Relaxed structures from a DFT study of Sn on Te's site in GeTe (R3m)

They can include metastable forms and reference structures, such as a clean host or a free molecule. Learned potentials proposed many of the starting structures, and made any amorphous part.

A periodic cell (Ge25SnTe24, charge -1, net moment 1 μB), relaxed in HSE06:
50
Lattice="0 0 -10.8076 10.4285 6.0209 -3.6025 0 -12.0418 -3.6025" pbc="T T T"
Te 8.357 -7.205 -16.548
Ge 6.214 -8.442 -14.452
Ge 10.414 -1.168 -14.451
Ge 8.364 -4.855 -14.365
Te 6.24 -6 -12.959
Te 4.164 -2.388 -12.951
Te 8.344 -2.394 -12.964
Te 6.255 1.222 -12.955
Te 0.011 -9.62 -12.939
Te 4.159 -9.627 -12.95
Te 2.082 -6.008 -12.949
Sn 10.384 -6.034 -12.872
Ge 4.192 -7.217 -10.87
Ge 10.387 -3.748 -10.915
Ge 6.202 -3.597 -10.899
Ge 8.404 -7.177 -10.835
Ge 2.064 -3.602 -10.843
Ge 4.14 -0.015 -10.847
Ge 8.331 -0.016 -10.833
Ge 10.395 3.669 -10.764
Ge 2 -10.874 -10.713
Te 2.115 -8.399 -9.387
Te 4.176 -4.8 -9.369
Te 8.338 -4.799 -9.354
Te 8.341 2.404 -9.355
Te 6.266 -8.409 -9.348
Te 0.006 -4.794 -9.332
Te 2.091 -1.182 -9.337
Te 6.256 -1.195 -9.345
Ge 4.157 -9.631 -7.253
Ge 10.416 -6.015 -7.25
Ge 6.266 1.236 -7.267
Ge 10.404 1.167 -7.297
Ge 2.043 -6.016 -7.237
Ge 6.253 -6.025 -7.23
Ge 4.186 -2.423 -7.247
Ge 8.332 -2.416 -7.241
Te 2.087 -3.598 -5.76
Te 4.2 0.029 -5.786
Te 8.35 0.014 -5.767
Te 2.081 -10.828 -5.746
Te 0.003 -7.221 -5.746
Te 4.174 -7.217 -5.75
Te 6.269 -3.6 -5.729
Ge 1.936 -1.154 -3.711
Ge 2.046 -8.432 -3.642
Ge 4.138 -4.8 -3.63
Ge 6.227 -1.225 -3.635
Ge 8.326 2.424 -3.628
Te 0.001 -2.401 -2.148

A periodic cell (Ge25SnTe24, charge -2), relaxed in HSE06:
50
Lattice="0 0 -10.8076 10.4285 6.0209 -3.6025 0 -12.0418 -3.6025" pbc="T T T"
Ge 8.389 -4.887 -14.356
Ge 10.409 -1.174 -14.444
Te 4.185 -9.623 -12.971
Te 2.097 -6.016 -12.962
Te 4.183 -2.389 -12.967
Te 8.362 -2.402 -12.954
Te 6.285 1.225 -12.98
Te 8.381 4.837 -12.968
Te 0.023 -9.627 -12.95
Te 6.251 -6.023 -12.938
Ge 10.424 -3.77 -10.949
Ge 2.063 -3.599 -10.864
Ge 6.206 -3.602 -10.916
Ge 4.135 -0.024 -10.861
Ge 6.208 3.585 -10.853
Ge 4.175 -7.262 -10.837
Ge 8.336 -0.017 -10.848
Ge 10.389 3.689 -10.753
Te 4.187 -4.803 -9.373
Te 8.362 -4.797 -9.379
Te 6.268 -1.196 -9.359
Te 2.087 -8.417 -9.336
Te 6.26 -8.425 -9.341
Te 0.017 -4.785 -9.347
Te 2.102 -1.187 -9.348
Te 8.338 2.407 -9.334
Ge 8.547 4.936 -7.395
Ge 6.263 -6.034 -7.267
Ge 8.345 -2.438 -7.262
Ge 10.412 1.156 -7.314
Ge 2.049 -6.026 -7.249
Ge 4.189 -2.442 -7.241
Ge 6.227 1.226 -7.234
Ge 1.986 1.146 -7.146
Te 0.022 -7.224 -5.763
Te 4.204 -7.211 -5.775
Te 2.101 -3.597 -5.75
Te 8.363 0.006 -5.771
Te 6.293 -3.613 -5.744
Te 4.182 -0.007 -5.735
Sn 0.002 0.002 -5.647
Ge 2.046 -8.449 -3.657
Ge 1.945 -1.129 -3.745
Ge 4.215 2.432 -3.735
Ge 8.333 2.418 -3.666
Ge 10.422 6.018 -3.687
Ge 4.15 -4.813 -3.645
Ge 6.233 -1.233 -3.647
Te 0.026 -2.4 -2.174
Te 2.113 1.22 -2.173

A periodic cell (Ge25SnTe24, charge +2), relaxed in HSE06:
50
Lattice="0 0 -10.8076 10.4285 6.0209 -3.6025 0 -12.0418 -3.6025" pbc="T T T"
Te 10.422 -3.605 -16.547
Ge 6.372 -8.36 -14.53
Ge 8.326 -4.717 -14.395
Te 6.28 -5.984 -12.982
Te 4.135 -2.36 -12.972
Te 8.368 -2.347 -12.989
Te 6.246 1.192 -12.96
Te 8.323 4.801 -12.977
Te 4.141 -9.649 -12.919
Sn 10.24 -6.123 -12.857
Te 2.077 -6.017 -12.948
Ge 2.337 -10.687 -11.025
Ge 0.028 -7.18 -10.874
Ge 4.177 -7.161 -10.881
Ge 10.34 -3.704 -10.882
Ge 2.076 -3.622 -10.858
Ge 6.199 -3.618 -10.866
Ge 4.141 -0.045 -10.85
Ge 8.302 -0.018 -10.816
Te 2.161 -8.388 -9.408
Te 6.284 -8.411 -9.396
Te 0.001 -4.777 -9.369
Te 4.174 -4.781 -9.364
Te 8.381 2.42 -9.376
Te 8.316 -4.801 -9.335
Te 2.086 -1.215 -9.34
Te 6.259 -1.211 -9.341
Ge 2.061 -6.052 -7.255
Ge 6.242 -6.043 -7.258
Ge 4.224 -2.409 -7.269
Ge 8.337 -2.417 -7.26
Ge 6.318 1.177 -7.278
Ge 10.397 1.155 -7.272
Ge 0.074 -2.462 -7.194
Ge 8.37 4.83 -7.114
Te 0.022 -7.27 -5.763
Te 4.155 -7.231 -5.757
Te 2.147 -3.612 -5.783
Te 6.299 -3.632 -5.763
Te 4.244 0.045 -5.812
Te 8.381 -0.024 -5.764
Te 2.074 -10.843 -5.725
Ge 2.026 -8.434 -3.652
Ge 1.963 -1.233 -3.671
Ge 6.211 -1.201 -3.659
Ge 8.315 2.4 -3.658
Ge 4.125 -4.835 -3.618
Ge 4.122 2.379 -3.622
Te 0.001 -2.438 -2.124
Ge 0.024 0.015 -0.024

A periodic cell (Ge25SnTe24, charge +1, net moment 1 μB), relaxed in DD-RSH-CAM:
50
Lattice="0 0 -10.8076 10.4285 6.0209 -3.6025 0 -12.0418 -3.6025" pbc="T T T"
Te 8.318 -7.227 -16.531
Te 10.395 -3.607 -16.52
Ge 6.385 -8.345 -14.555
Ge 8.356 -4.753 -14.406
Te 6.263 -5.992 -12.962
Te 8.355 -2.362 -12.95
Te 4.122 -9.647 -12.904
Te 2.073 -6.011 -12.929
Te 4.137 -2.376 -12.944
Te 6.218 1.201 -12.93
Te 10.416 1.241 -12.937
Sn 10.223 -6.126 -12.782
Ge 2.295 -10.703 -11.016
Ge 0.006 -7.177 -10.87
Ge 4.169 -7.161 -10.876
Ge 10.354 -3.734 -10.905
Ge 2.067 -3.62 -10.858
Ge 6.194 -3.592 -10.901
Ge 4.131 -0.047 -10.853
Ge 8.315 -0.011 -10.835
Ge 8.361 -7.2 -10.719
Te 2.137 -8.384 -9.382
Te 8.361 2.422 -9.358
Te 6.257 -8.414 -9.347
Te 4.173 -4.78 -9.344
Te 8.31 -4.793 -9.318
Te 2.061 -1.215 -9.316
Te 6.252 -1.201 -9.326
Te 10.426 -1.23 -9.342
Ge 4.207 -2.411 -7.268
Ge 8.319 -2.406 -7.255
Ge 6.303 1.19 -7.273
Ge 10.406 1.158 -7.3
Ge 4.108 -9.659 -7.229
Ge 2.044 -6.026 -7.248
Ge 6.227 -6.032 -7.244
Ge 0.051 -2.408 -7.204
Te 4.225 0.041 -5.784
Te 2.05 -10.845 -5.699
Te 4.137 -7.24 -5.726
Te 2.12 -3.602 -5.748
Te 6.274 -3.622 -5.73
Te 8.367 -0.002 -5.743
Te 10.421 3.594 -5.715
Ge 1.935 -1.19 -3.701
Ge 0.015 -12.018 -3.648
Ge 2.012 -8.425 -3.649
Ge 4.133 -4.816 -3.631
Ge 6.221 -1.218 -3.648
Ge 8.306 2.404 -3.644

A periodic cell (Ge25SnTe24), relaxed in DD-RSH-CAM:
50
Lattice="0 0 -10.8076 10.4285 6.0209 -3.6025 0 -12.0418 -3.6025" pbc="T T T"
Te 8.322 -7.224 -16.514
Te 10.382 -3.615 -16.519
Ge 6.402 -8.336 -14.557
Ge 10.423 -1.16 -14.464
Ge 8.381 -4.787 -14.42
Te 6.259 -5.996 -12.965
Te 4.105 -9.655 -12.908
Te 2.079 -6.011 -12.937
Te 4.143 -2.39 -12.946
Te 8.354 -2.381 -12.935
Te 6.208 1.206 -12.926
Te 10.416 1.231 -12.931
Sn 10.203 -6.137 -12.75
Ge 2.287 -10.71 -10.998
Ge 4.177 -7.162 -10.871
Ge 10.378 -3.773 -10.928
Ge 2.071 -3.627 -10.857
Ge 6.202 -3.57 -10.931
Ge 4.128 -0.053 -10.856
Ge 8.334 -0.008 -10.852
Ge 8.387 -7.185 -10.717
Te 2.131 -8.379 -9.375
Te 8.355 2.419 -9.362
Te 6.26 -8.412 -9.335
Te 4.181 -4.784 -9.347
Te 8.32 -4.786 -9.325
Te 2.046 -1.222 -9.316
Te 6.255 -1.197 -9.334
Te 10.418 -1.217 -9.344
Ge 4.198 -2.419 -7.261
Ge 8.316 -2.401 -7.252
Ge 6.305 1.197 -7.269
Ge 4.109 -9.659 -7.233
Ge 2.04 -6.005 -7.235
Ge 6.219 -6.03 -7.23
Ge 0.035 -2.371 -7.216
Te 4.226 0.034 -5.777
Te 2.047 -10.846 -5.698
Te 4.135 -7.25 -5.722
Te 2.104 -3.594 -5.732
Te 6.263 -3.617 -5.724
Te 8.367 0.009 -5.745
Ge 0.011 -12.021 -3.658
Ge 2.004 -8.425 -3.651
Ge 0 -4.869 -3.724
Ge 1.912 -1.15 -3.725
Ge 4.146 -4.802 -3.647
Ge 6.237 -1.233 -3.633
Ge 8.305 2.397 -3.629
Te 0.002 -2.42 -2.119

A periodic cell (Ge25SnTe24, charge -1, net moment 1 μB), relaxed in DD-RSH-CAM:
50
Lattice="0 0 -10.8076 10.4285 6.0209 -3.6025 0 -12.0418 -3.6025" pbc="T T T"
Te 8.352 -7.206 -16.536
Ge 6.215 -8.441 -14.464
Ge 10.415 -1.157 -14.46
Ge 8.37 -4.853 -14.378
Te 8.351 -2.391 -12.952
Te 0.005 -9.62 -12.923
Te 4.161 -9.628 -12.943
Te 2.08 -6.005 -12.934
Te 6.238 -6.004 -12.945
Sn 10.389 -6.029 -12.871
Te 4.153 -2.381 -12.946
Te 6.246 1.221 -12.941
Ge 4.188 -7.213 -10.882
Ge 8.415 -7.169 -10.851
Ge 10.385 -3.743 -10.926
Ge 2.068 -3.606 -10.851
Ge 6.202 -3.591 -10.917
Ge 4.14 -0.018 -10.856
Ge 2.003 -10.875 -10.754
Ge 8.331 -0.022 -10.843
Ge 10.4 3.676 -10.776
Te 2.108 -8.402 -9.376
Te 4.179 -4.797 -9.355
Te 6.263 -8.413 -9.332
Te -0.001 -4.784 -9.312
Te 8.333 -4.79 -9.34
Te 2.09 -1.19 -9.321
Te 6.257 -1.195 -9.33
Te 8.337 2.404 -9.343
Ge 4.153 -9.632 -7.266
Ge 2.048 -6.016 -7.252
Ge 10.417 -6.018 -7.261
Ge 4.195 -2.424 -7.256
Ge 6.266 1.228 -7.28
Ge 10.407 1.165 -7.315
Ge 6.25 -6.025 -7.243
Ge 8.33 -2.409 -7.246
Te 4.197 0.025 -5.772
Te 8.351 0.019 -5.752
Te 2.078 -10.829 -5.728
Te 0.004 -7.236 -5.738
Te 4.171 -7.223 -5.736
Te 2.094 -3.595 -5.748
Te 6.274 -3.611 -5.709
Ge 1.939 -1.157 -3.722
Ge 2.045 -8.43 -3.649
Ge 4.135 -4.8 -3.641
Ge 6.231 -1.222 -3.649
Ge 8.327 2.421 -3.641
Te 0.004 -2.408 -2.138

A periodic cell (Ge25SnTe24, charge -2), relaxed in DD-RSH-CAM:
50
Lattice="0 0 -10.8076 10.4285 6.0209 -3.6025 0 -12.0418 -3.6025" pbc="T T T"
Ge 6.202 -8.459 -14.468
Ge 10.409 -1.165 -14.456
Ge 8.382 -4.888 -14.368
Te 4.181 -2.388 -12.956
Te 6.284 1.222 -12.966
Te 8.379 4.839 -12.956
Te 0.025 -9.625 -12.936
Te 2.1 -6.014 -12.948
Te 6.248 -6.022 -12.923
Sn 10.424 -6.021 -12.859
Te 8.365 -2.402 -12.94
Ge 8.527 -7.117 -11.007
Ge 10.426 -3.755 -10.966
Ge 4.18 -7.261 -10.855
Ge 2.063 -3.597 -10.877
Ge 6.204 -3.597 -10.93
Ge 4.135 -0.024 -10.876
Ge 8.333 -0.02 -10.863
Ge 10.382 3.685 -10.765
Te 4.187 -4.803 -9.361
Te 8.359 -4.793 -9.362
Te 4.185 2.414 -9.358
Te 2.086 -8.419 -9.325
Te 0.016 -4.777 -9.328
Te 2.109 -1.187 -9.334
Te 6.27 -1.192 -9.342
Te 8.335 2.404 -9.319
Ge 2.051 -6.028 -7.262
Ge 6.258 -6.034 -7.284
Ge 4.197 -2.445 -7.253
Ge 8.346 -2.435 -7.273
Ge 6.233 1.226 -7.252
Ge 10.413 1.153 -7.328
Ge 1.978 1.139 -7.154
Te 4.201 -7.21 -5.758
Te 8.363 0.01 -5.757
Te 0.023 -7.226 -5.748
Te 2.102 -3.596 -5.737
Te 6.3 -3.619 -5.726
Te 4.184 -0.004 -5.722
Te 6.265 3.616 -5.72
Ge 1.959 -1.135 -3.763
Ge 2.047 -8.45 -3.669
Ge 4.146 -4.816 -3.662
Ge 6.232 -1.231 -3.659
Ge 4.217 2.435 -3.742
Ge 8.333 2.416 -3.683
Ge 10.427 6.018 -3.697
Te 0.027 -2.403 -2.158
Te 2.121 1.224 -2.163

A periodic cell (Ge25SnTe24, charge +2), relaxed in DD-RSH-CAM:
50
Lattice="0 0 -10.8076 10.4285 6.0209 -3.6025 0 -12.0418 -3.6025" pbc="T T T"
Te 10.421 -3.607 -16.533
Ge 6.371 -8.36 -14.552
Ge 8.333 -4.723 -14.409
Te 6.278 -5.99 -12.966
Te 4.136 -2.36 -12.957
Te 8.368 -2.345 -12.975
Te 8.331 4.805 -12.963
Te 4.156 -9.64 -12.91
Te 2.081 -6.016 -12.934
Te 6.245 1.193 -12.946
Sn 10.259 -6.113 -12.844
Ge 2.312 -10.701 -11.041
Ge 0.027 -7.18 -10.885
Ge 4.176 -7.162 -10.892
Ge 10.339 -3.705 -10.902
Ge 2.079 -3.623 -10.871
Ge 6.2 -3.618 -10.883
Ge 4.141 -0.044 -10.863
Ge 8.304 -0.016 -10.828
Te 2.158 -8.394 -9.395
Te 6.272 -8.418 -9.37
Te 0.003 -4.773 -9.355
Te 8.375 2.421 -9.36
Te 4.176 -4.781 -9.349
Te 8.316 -4.799 -9.323
Te 2.085 -1.215 -9.327
Te 6.261 -1.209 -9.327
Ge 2.059 -6.051 -7.269
Ge 6.245 -6.041 -7.272
Ge 4.223 -2.409 -7.281
Ge 8.337 -2.414 -7.272
Ge 6.316 1.177 -7.289
Ge 10.397 1.155 -7.288
Ge 0.072 -2.453 -7.208
Ge 8.363 4.826 -7.127
Te 2.148 -3.614 -5.769
Te 4.237 0.046 -5.798
Te 2.071 -10.845 -5.712
Te 0.022 -7.27 -5.748
Te 4.155 -7.232 -5.743
Te 6.302 -3.632 -5.75
Te 8.382 -0.021 -5.749
Ge 2.027 -8.434 -3.664
Ge 1.962 -1.234 -3.69
Ge 6.211 -1.204 -3.673
Ge 8.318 2.402 -3.672
Ge 4.128 -4.834 -3.629
Ge 4.117 2.377 -3.634
Te 0.003 -2.44 -2.113
Ge 0.025 0.015 -0.043
